Monoclinic Pt3Pd2 from first principles

The starting structure is that of Pt (Fm-3m), with 2/5 of the Pt replaced by Pd in one ordered arrangement.

We optimised the atoms and lattice with plane-wave PBEsol in VASP, keeping the symmetry. For comparison we relaxed it with the machine-learned potential PET-OMAD-S.

Computing times, on virtual CPUs of a shared server
Method | k-points | One run
PBEsol (VASP) | 14×14×14 | 4.2 min on 8 CPUs
PET-OMAD-S | n/a | under 1 s on 1 CPU
One run is the wall time to compute the 5-atom cell from scratch, at fixed geometry with those k-points, plus any analysis of its bands, orbitals and charges, which differs between methods.

The density of states is a broadened average over interpolated bands, and can be 20% or more from the value at the Fermi level itself.

The crystal is monoclinic (C2/m). Its primitive cell in extended XYZ format, in Å:
5
Lattice="0 -2.7531 0 -4.5803 1.3765 -0.0101 -1.2621 1.3765 -5.8669" pbc="T T T"
Pd -0.834 0 -1.747
Pd -5.009 0 -4.13
Pt -3.328 0 -0.618
Pt -2.921 1.377 -2.939
Pt -2.515 0 -5.259

At 0 K, PET-OMAD-S finds no imaginary vibration in a supercell of 80 atoms.

Method | Formation energy (eV/atom) | Volume per atom (Å³) | Bulk modulus (GPa) | Density of states at E_F (states/eV per atom)
PBEsol | −0.032 | 14.79 | n/a | 1.80
PET-OMAD-S | −0.041 | 14.77 | 241 | n/a

It has no band gap in PBEsol, and the states at the Fermi level are mainly Pt d and Pd d.